Relaxed structures: Hf2Ti2Se5Te3

Sheets with different numbers of (100) layers were taken from layered Hf2Ti2Se5Te3, stacked as in the bulk. Indices refer to the conventional cell of the ordered crystal (Pm). Each sheet stands free in vacuum, and its atoms and in-plane lattice relaxed.

Hf2Ti2Se5Te3 (Pm), relaxed in rVV10:
{"group": "Pm", "cell": {"a": 6.437, "b": 3.765, "c": 13.101, "beta": 90.81}, "sites": [["Hf", "1a", 0.9905, 0, 0.994], ["Hf", "1b", 0.0051, 0.5, 0.2455], ["Se", "1a", 0.2323, 0, 0.6711], ["Se", "1a", 0.2475, 0, 0.1654], ["Se", "1a", 0.7611, 0, 0.8243], ["Se", "1b", 0.7513, 0.5, 0.0781], ["Se", "1b", 0.7561, 0.5, 0.5853], ["Te", "1a", 0.7236, 0, 0.3404], ["Te", "1b", 0.2645, 0.5, 0.4285], ["Te", "1b", 0.2851, 0.5, 0.908], ["Ti", "1a", 0.9907, 0, 0.516], ["Ti", "1b", 0.9922, 0.5, 0.7434]]}

A sheet of Hf2Ti2Se5Te3 (Pm), 1 layer, relaxed in r2SCAN+D3(BJ):
12
Lattice="3.7306 0 0 0 12.9541 0 0 0 16.6145" pbc="T T F"
Te 0 4.466 6.457
Se 1.865 1.021 6.694
Se 1.865 7.585 6.802
Se 0 10.692 6.789
Hf 0 12.892 8.213
Hf 1.865 3.205 8.25
Ti 0 6.639 8.26
Ti 1.865 9.634 8.256
Se 0 8.669 9.747
Se 0 2.152 9.778
Te 1.865 5.484 10.006
Te 1.865 11.765 10.098

A sheet of Hf2Ti2Se5Te3 (Pm), 1 layer, relaxed in rVV10:
12
Lattice="3.7496 0 0 0 13.0825 0 0 0 16.6145" pbc="T T F"
Te 0 4.518 6.428
Se 1.875 1.034 6.655
Se 1.875 7.659 6.767
Se 0 10.793 6.754
Hf 0 13.015 8.198
Hf 1.875 3.238 8.257
Ti 0 6.723 8.264
Ti 1.875 9.727 8.254
Se 0 2.166 9.812
Se 0 8.753 9.788
Te 1.875 5.536 10.042
Te 1.875 11.874 10.13

A sheet of Hf2Ti2Se5Te3 (Pm), 2 layers, relaxed in r2SCAN+D3(BJ):
24
Lattice="3.7268 0 0 0 12.9456 0 0 0 23.0504" pbc="T T F"
Te 0 4.463 6.437
Se 1.863 1.016 6.68
Se 1.863 7.602 6.771
Se 0 10.684 6.787
Hf 1.863 3.198 8.23
Ti 0 6.656 8.227
Hf 0 12.883 8.208
Ti 1.863 9.633 8.261
Se 0 2.154 9.771
Se 0 8.658 9.754
Te 1.863 5.496 9.945
Te 1.863 11.756 10.084
Te 0 4.329 12.973
Se 1.863 0.954 13.17
Se 1.863 7.481 13.205
Se 0 10.613 13.209
Ti 0 6.541 14.677
Ti 1.863 9.529 14.655
Hf 0 12.791 14.67
Hf 1.863 3.107 14.776
Se 0 8.579 16.155
Se 0 2.031 16.288
Te 1.863 5.427 16.462
Te 1.863 11.638 16.534

A sheet of Hf2Ti2Se5Te3 (Pm), 2 layers, relaxed in rVV10:
24
Lattice="3.7532 0 0 0 13.0823 0 0 0 23.0504" pbc="T T F"
Te 0 4.515 6.394
Se 1.877 1.027 6.632
Se 1.877 7.684 6.72
Se 0 10.793 6.741
Hf 1.877 3.228 8.223
Ti 0 6.742 8.214
Ti 1.877 9.732 8.245
Hf 0 13.012 8.186
Se 0 2.172 9.798
Se 0 8.748 9.781
Te 1.877 5.556 9.96
Te 1.877 11.874 10.106
Te 0 4.373 12.964
Se 1.877 0.97 13.147
Se 1.877 7.561 13.175
Se 0 10.724 13.184
Ti 0 6.625 14.684
Ti 1.877 9.627 14.66
Hf 0 12.925 14.671
Hf 1.877 3.144 14.808
Se 0 8.667 16.202
Se 0 2.044 16.344
Te 1.877 5.49 16.512
Te 1.877 11.752 16.578

A sheet of Hf2Ti2Se5Te3 (Pm), 3 layers, relaxed in r2SCAN+D3(BJ):
36
Lattice="3.7257 0 0 0 12.9433 0 0 0 29.4862" pbc="T T F"
Te 0 4.496 6.418
Se 1.863 1.047 6.662
Se 1.863 7.633 6.753
Se 0 10.715 6.768
Hf 1.863 3.231 8.211
Ti 0 6.688 8.211
Ti 1.863 9.665 8.241
Hf 0 12.913 8.19
Se 0 8.69 9.736
Se 0 2.186 9.753
Te 1.863 5.526 9.928
Te 1.863 11.784 10.067
Te 0 4.334 12.951
Se 1.863 0.949 13.151
Se 1.863 7.504 13.178
Se 0 10.609 13.207
Ti 0 6.561 14.648
Hf 1.863 3.101 14.747
Ti 1.863 9.534 14.662
Hf 0 12.788 14.661
Se 0 8.573 16.164
Se 0 2.035 16.272
Te 1.863 5.437 16.401
Te 1.863 11.639 16.517
Te 0 4.211 19.424
Se 1.863 0.83 19.623
Se 1.863 7.357 19.665
Se 0 10.487 19.666
Ti 0 6.417 21.137
Ti 1.863 9.404 21.114
Hf 0 12.665 21.124
Hf 1.863 2.985 21.226
Se 0 8.455 22.615
Se 0 1.91 22.739
Te 1.863 5.3 22.92
Te 1.863 11.515 22.991

A sheet of Hf2Ti2Se5Te3 (Pm), 3 layers, relaxed in rVV10:
36
Lattice="3.7554 0 0 0 13.0843 0 0 0 29.4862" pbc="T T F"
Te 0 4.516 6.369
Se 1.878 1.025 6.61
Se 1.878 7.684 6.696
Se 0 10.794 6.72
Hf 1.878 3.229 8.197
Ti 0 6.742 8.191
Ti 1.878 9.731 8.222
Hf 0 13.013 8.165
Se 0 2.173 9.772
Se 0 8.748 9.757
Te 1.878 5.556 9.934
Te 1.878 11.873 10.084
Te 0 4.377 12.929
Se 1.878 0.964 13.117
Se 1.878 7.59 13.132
Se 0 10.724 13.172
Ti 0 6.648 14.638
Ti 1.878 9.635 14.656
Hf 0 12.923 14.654
Hf 1.878 3.133 14.764
Se 0 8.664 16.2
Se 0 2.05 16.32
Te 1.878 5.506 16.428
Te 1.878 11.76 16.553
Te 0 4.289 19.424
Se 1.878 0.878 19.605
Se 1.878 7.472 19.641
Se 0 10.633 19.647
Ti 0 6.537 21.149
Ti 1.878 9.538 21.124
Hf 0 12.835 21.13
Hf 1.878 3.054 21.263
Se 0 8.579 22.667
Se 0 1.955 22.799
Te 1.878 5.398 22.974
Te 1.878 11.665 23.038
